Relaxed structures: CsMgF3

In CsMgF3, every Mg atom was replaced by Ca, Zn or Cd. Each began in the structure of CsMgF3, and the atoms and the lattice relaxed within its symmetry.

CsMgF3 (Pm-3m), relaxed in SCAN (VASP):
{"group": "Pm-3m", "cell": {"a": 4.173}, "sites": [["Cs", "1b", 0.5, 0.5, 0.5], ["F", "3d", 0, 0, 0.5], ["Mg", "1a", 0, 0, 0]]}

CsCaF3 (Pm-3m), relaxed in r2SCAN (our DFT code):
{"group": "Pm-3m", "cell": {"a": 4.517}, "sites": [["Ca", "1a", 0, 0, 0], ["Cs", "1b", 0.5, 0.5, 0.5], ["F", "3d", 0, 0, 0.5]]}

CsCaF3 (Pm-3m), relaxed in LDA (VASP):
{"group": "Pm-3m", "cell": {"a": 4.403}, "sites": [["Ca", "1a", 0, 0, 0], ["Cs", "1b", 0.5, 0.5, 0.5], ["F", "3d", 0, 0, 0.5]]}

CsCaF3 (Pm-3m), relaxed in SCAN (VASP):
{"group": "Pm-3m", "cell": {"a": 4.502}, "sites": [["Ca", "1a", 0, 0, 0], ["Cs", "1b", 0.5, 0.5, 0.5], ["F", "3d", 0, 0, 0.5]]}

CsZnF3 (Pm-3m), relaxed in LDA (VASP):
{"group": "Pm-3m", "cell": {"a": 4.133}, "sites": [["Cs", "1b", 0.5, 0.5, 0.5], ["F", "3d", 0, 0, 0.5], ["Zn", "1a", 0, 0, 0]]}

CsZnF3 (Pm-3m), relaxed in SCAN (VASP):
{"group": "Pm-3m", "cell": {"a": 4.207}, "sites": [["Cs", "1b", 0.5, 0.5, 0.5], ["F", "3d", 0, 0, 0.5], ["Zn", "1a", 0, 0, 0]]}

CsCdF3 (Pm-3m), relaxed in r2SCAN (our DFT code):
{"group": "Pm-3m", "cell": {"a": 4.476}, "sites": [["Cd", "1a", 0, 0, 0], ["Cs", "1b", 0.5, 0.5, 0.5], ["F", "3d", 0, 0, 0.5]]}

CsCdF3 (Pm-3m), relaxed in LDA (VASP):
{"group": "Pm-3m", "cell": {"a": 4.393}, "sites": [["Cd", "1a", 0, 0, 0], ["Cs", "1b", 0.5, 0.5, 0.5], ["F", "3d", 0, 0, 0.5]]}

CsCdF3 (Pm-3m), relaxed in SCAN (VASP):
{"group": "Pm-3m", "cell": {"a": 4.473}, "sites": [["Cd", "1a", 0, 0, 0], ["Cs", "1b", 0.5, 0.5, 0.5], ["F", "3d", 0, 0, 0.5]]}

CsCdF3 (Pm-3m), held on the lattice of CsMgF3, relaxed in r2SCAN (our DFT code):
{"group": "Pm-3m", "cell": {"a": 4.194}, "sites": [["Cd", "1a", 0, 0, 0], ["Cs", "1b", 0.5, 0.5, 0.5], ["F", "3d", 0, 0, 0.5]]}

CsCdF3 (Pm-3m), held on the lattice of CsMgF3, relaxed in PBEsol (our DFT code):
{"group": "Pm-3m", "cell": {"a": 4.18}, "sites": [["Cd", "1a", 0, 0, 0], ["Cs", "1b", 0.5, 0.5, 0.5], ["F", "3d", 0, 0, 0.5]]}

CsCdF3 (Pm-3m), held on the lattice of CsMgF3, relaxed in LDA (VASP):
{"group": "Pm-3m", "cell": {"a": 4.103}, "sites": [["Cd", "1a", 0, 0, 0], ["Cs", "1b", 0.5, 0.5, 0.5], ["F", "3d", 0, 0, 0.5]]}

CsCdF3 (Pm-3m), held on the lattice of CsMgF3, relaxed in SCAN (VASP):
{"group": "Pm-3m", "cell": {"a": 4.173}, "sites": [["Cd", "1a", 0, 0, 0], ["Cs", "1b", 0.5, 0.5, 0.5], ["F", "3d", 0, 0, 0.5]]}
